Monoclinic ZrMoO5 from first principles

ZrMoO5 was derived from HfMoO5 (Cm; itself made from Nb2O5 by substitution) by replacing Hf by Zr.

r2SCAN: meta-GGA DFT (VASP), gave the structure
G0W0@PBE: many-body GW (VASP), at the r2SCAN geometry
PBEsol: plane-wave DFT (GPAW), relaxed for itself
PET-OMAD-S: machine-learned potential, relaxed for itself

Computing times, on virtual CPUs of a shared Intel Xeon server
Method | k-points | One run
r2SCAN (VASP) | 7×7×7 | not given
r2SCAN (GPAW) | 7×7×7 | 20 min on 8 CPUs
PBEsol (GPAW) | 7×7×7 | 5.5 min on 8 CPUs
SCAN (VASP) | 7×7×7 | not given
HSE06@PBE (GPAW) | 4×4×4 | 6.8 min on 4 CPUs
G0W0@PBE (VASP) | 3×3×3 | not given
PET-OMAD-S | n/a | under 1 s on 1 CPU
One run is the wall time to compute the 7-atom cell from scratch, at fixed geometry with those k-points, plus any analysis of its bands, orbitals and charges, which differs between methods.

A machine-learned potential finds that this structure, once disturbed, distorts and gains at least 7 meV per atom. The G0W0@PBE k-mesh misses a band edge, which was reached by a step of 0.11 eV along the r2SCAN bands.

The crystal is monoclinic, Cm (No. 8), with a = 13.331 Å, b = 3.837 Å, c = 3.959 Å, β = 90.5°. Its sites are O 2a (0.8506, 0, 0.497), 2a (0.1272, 0, 0.524), 2a (0.9843, 0, 0.008), 2a (0.7053, 0, 0.017), 2a (0.3286, 0, 0.994); Mo 2a (0.8548, 0, 0.930); Zr 2a (0.1492, 0, 0.029). Zr has 6 O at 1.98 to 2.40 Å; Mo has 6 O at 1.72 to 2.24 Å.

At 0 K, PET-OMAD-S finds it unstable, with imaginary vibration at the zone centre (down to 92i cm⁻¹).

Property | Method and value
Band gap (eV) | r2SCAN gives 1.31, G0W0@PBE gives 2.64, PBEsol gives 0.98
Formation energy (eV/atom) | r2SCAN gives −2.708, PBEsol gives −2.523
Volume per atom (Å³) | r2SCAN gives 14.46, PBEsol gives 14.20, PET-OMAD-S gives 14.30
Harmonic-mean electron mass (m_e) | r2SCAN gives 1.090, PBEsol gives 1.056

In r2SCAN the gap is nearly direct; the valence edge is mainly O p; the conduction edge is mainly Mo d and O p.